Relaxed structures: CuFeSe2

Biaxial strain was applied to CuFeSe2 in the (0001) plane. Positive strain is tensile. The atoms and the rest of the lattice relaxed, so that the only stress is the imposed one.

CuFeSe2 (P3m1), spin-polarized, relaxed in PBE (VASP):
{"group": "P3m1", "cell": {"a": 3.906, "c": 6.525}, "sites": [["Cu", "1c", "2/3", "1/3", 0.998], ["Fe", "1a", 0, 0, 0.5112], ["Se", "1a", 0, 0, 0.8703], ["Se", "1c", "2/3", "1/3", 0.3705]]}

CuFeSe2 (P3m1), -1.5% biaxial strain in the (0001) plane, spin-polarized, relaxed in PBE (VASP):
{"group": "P3m1", "cell": {"a": 3.847, "c": 6.601}, "sites": [["Cu", "1c", "2/3", "1/3", 0.0015], ["Fe", "1a", 0, 0, 0.5129], ["Se", "1a", 0, 0, 0.8671], ["Se", "1c", "2/3", "1/3", 0.3684]]}

CuFeSe2 (P3m1), -0.75% biaxial strain in the (0001) plane, spin-polarized, relaxed in PBE (VASP):
{"group": "P3m1", "cell": {"a": 3.877, "c": 6.563}, "sites": [["Cu", "1c", "2/3", "1/3", 0.9998], ["Fe", "1a", 0, 0, 0.5121], ["Se", "1a", 0, 0, 0.8687], ["Se", "1c", "2/3", "1/3", 0.3694]]}

CuFeSe2 (P3m1), +0.75% biaxial strain in the (0001) plane, spin-polarized, relaxed in PBE (VASP):
{"group": "P3m1", "cell": {"a": 3.935, "c": 6.487}, "sites": [["Cu", "1c", "2/3", "1/3", 0.9962], ["Fe", "1a", 0, 0, 0.5103], ["Se", "1a", 0, 0, 0.8718], ["Se", "1c", "2/3", "1/3", 0.3716]]}

CuFeSe2 (P3m1), +1.5% biaxial strain in the (0001) plane, spin-polarized, relaxed in PBE (VASP):
{"group": "P3m1", "cell": {"a": 3.964, "c": 6.448}, "sites": [["Cu", "1c", "2/3", "1/3", 0.9945], ["Fe", "1a", 0, 0, 0.5094], ["Se", "1a", 0, 0, 0.8733], ["Se", "1c", "2/3", "1/3", 0.3728]]}

CuFeSe2 (P3m1), +1.5% biaxial strain in the (0001) plane, other dimensions held, spin-polarized, relaxed in PBE (VASP):
{"group": "P3m1", "cell": {"a": 3.964, "c": 6.524}, "sites": [["Cu", "1c", "2/3", "1/3", 0.9954], ["Fe", "1a", 0, 0, 0.5108], ["Se", "1a", 0, 0, 0.8719], ["Se", "1c", "2/3", "1/3", 0.3719]]}
